Relaxed structures: Hf2Zr3N4

In Hf2Zr3N4, every Zr atom was replaced by Ti, Nb or Ta. Each began in the structure of Hf2Zr3N4, and the atoms and the lattice relaxed within its symmetry.

Hf2Zr3N4 (P-3m1), relaxed in r2SCAN+SOC (our DFT code):
{"group": "P-3m1", "cell": {"a": 3.228, "c": 13.188}, "sites": [["Hf", "2d", "1/3", "2/3", 0.2011], ["N", "2c", 0, 0, 0.295], ["N", "2d", "1/3", "2/3", 0.8955], ["Zr", "1a", 0, 0, 0], ["Zr", "2d", "1/3", "2/3", 0.5996]]}

Hf2Zr3N4 (P-3m1), relaxed in OFR2 (VASP):
{"group": "P-3m1", "cell": {"a": 3.212, "c": 13.13}, "sites": [["Hf", "2d", "1/3", "2/3", 0.2012], ["N", "2c", 0, 0, 0.2955], ["N", "2d", "1/3", "2/3", 0.8952], ["Zr", "1a", 0, 0, 0], ["Zr", "2d", "1/3", "2/3", 0.5998]]}

Hf2Ti3N4 (P-3m1), relaxed in r2SCAN+SOC (our DFT code):
{"group": "P-3m1", "cell": {"a": 3.097, "c": 12.415}, "sites": [["Hf", "2d", "1/3", "2/3", 0.2046], ["N", "2c", 0, 0, 0.3106], ["N", "2d", "1/3", "2/3", 0.9022], ["Ti", "1a", 0, 0, 0], ["Ti", "2d", "1/3", "2/3", 0.5947]]}

Hf2Ti3N4 (P-3m1), relaxed in OFR2 (VASP):
{"group": "P-3m1", "cell": {"a": 3.084, "c": 12.367}, "sites": [["Hf", "2d", "1/3", "2/3", 0.2047], ["N", "2c", 0, 0, 0.3112], ["N", "2d", "1/3", "2/3", 0.9023], ["Ti", "1a", 0, 0, 0], ["Ti", "2d", "1/3", "2/3", 0.5947]]}

Hf2Nb3N4 (P-3m1), unstable to distortion according to a learned potential, relaxed in r2SCAN+SOC (our DFT code):
{"group": "P-3m1", "cell": {"a": 3.132, "c": 12.842}, "sites": [["Hf", "2d", "1/3", "2/3", 0.2041], ["N", "2c", 0, 0, 0.304], ["N", "2d", "1/3", "2/3", 0.894], ["Nb", "1a", 0, 0, 0], ["Nb", "2d", "1/3", "2/3", 0.5963]]}

Hf2Nb3N4 (P-3m1), unstable to distortion according to a learned potential, relaxed in OFR2 (VASP):
{"group": "P-3m1", "cell": {"a": 3.119, "c": 12.762}, "sites": [["Hf", "2d", "1/3", "2/3", 0.2044], ["N", "2c", 0, 0, 0.3048], ["N", "2d", "1/3", "2/3", 0.8943], ["Nb", "1a", 0, 0, 0], ["Nb", "2d", "1/3", "2/3", 0.5962]]}

Hf2Ta3N4 (P-3m1), unstable to distortion according to a learned potential, relaxed in r2SCAN+SOC (our DFT code):
{"group": "P-3m1", "cell": {"a": 3.121, "c": 12.751}, "sites": [["Hf", "2d", "1/3", "2/3", 0.2049], ["N", "2c", 0, 0, 0.3075], ["N", "2d", "1/3", "2/3", 0.897], ["Ta", "1a", 0, 0, 0], ["Ta", "2d", "1/3", "2/3", 0.5946]]}

Hf2Ta3N4 (P-3m1), unstable to distortion according to a learned potential, relaxed in OFR2 (VASP):
{"group": "P-3m1", "cell": {"a": 3.112, "c": 12.707}, "sites": [["Hf", "2d", "1/3", "2/3", 0.205], ["N", "2c", 0, 0, 0.3074], ["N", "2d", "1/3", "2/3", 0.8962], ["Ta", "1a", 0, 0, 0], ["Ta", "2d", "1/3", "2/3", 0.5945]]}

Hf2Ta3N4 (P-3m1), held on the lattice of Hf2Zr3N4, relaxed in r2SCAN (our DFT code):
{"group": "P-3m1", "cell": {"a": 3.229, "c": 13.19}, "sites": [["Hf", "2d", "1/3", "2/3", 0.204], ["N", "2c", 0, 0, 0.3051], ["N", "2d", "1/3", "2/3", 0.8968], ["Ta", "1a", 0, 0, 0], ["Ta", "2d", "1/3", "2/3", 0.5969]]}

Hf2Ta3N4 (P-3m1), held on the lattice of Hf2Zr3N4, relaxed in PBEsol (our DFT code):
{"group": "P-3m1", "cell": {"a": 3.208, "c": 13.073}, "sites": [["Hf", "2d", "1/3", "2/3", 0.2045], ["N", "2c", 0, 0, 0.3071], ["N", "2d", "1/3", "2/3", 0.8985], ["Ta", "1a", 0, 0, 0], ["Ta", "2d", "1/3", "2/3", 0.5973]]}

Hf2Ta3N4 (P-3m1), held on the lattice of Hf2Zr3N4, relaxed in r2SCAN+SOC (our DFT code):
{"group": "P-3m1", "cell": {"a": 3.228, "c": 13.189}, "sites": [["Hf", "2d", "1/3", "2/3", 0.204], ["N", "2c", 0, 0, 0.3049], ["N", "2d", "1/3", "2/3", 0.8967], ["Ta", "1a", 0, 0, 0], ["Ta", "2d", "1/3", "2/3", 0.597]]}

Hf2Ta3N4 (P-3m1), held on the lattice of Hf2Zr3N4, relaxed in OFR2 (VASP):
{"group": "P-3m1", "cell": {"a": 3.212, "c": 13.13}, "sites": [["Hf", "2d", "1/3", "2/3", 0.2043], ["N", "2c", 0, 0, 0.3051], ["N", "2d", "1/3", "2/3", 0.896], ["Ta", "1a", 0, 0, 0], ["Ta", "2d", "1/3", "2/3", 0.5968]]}
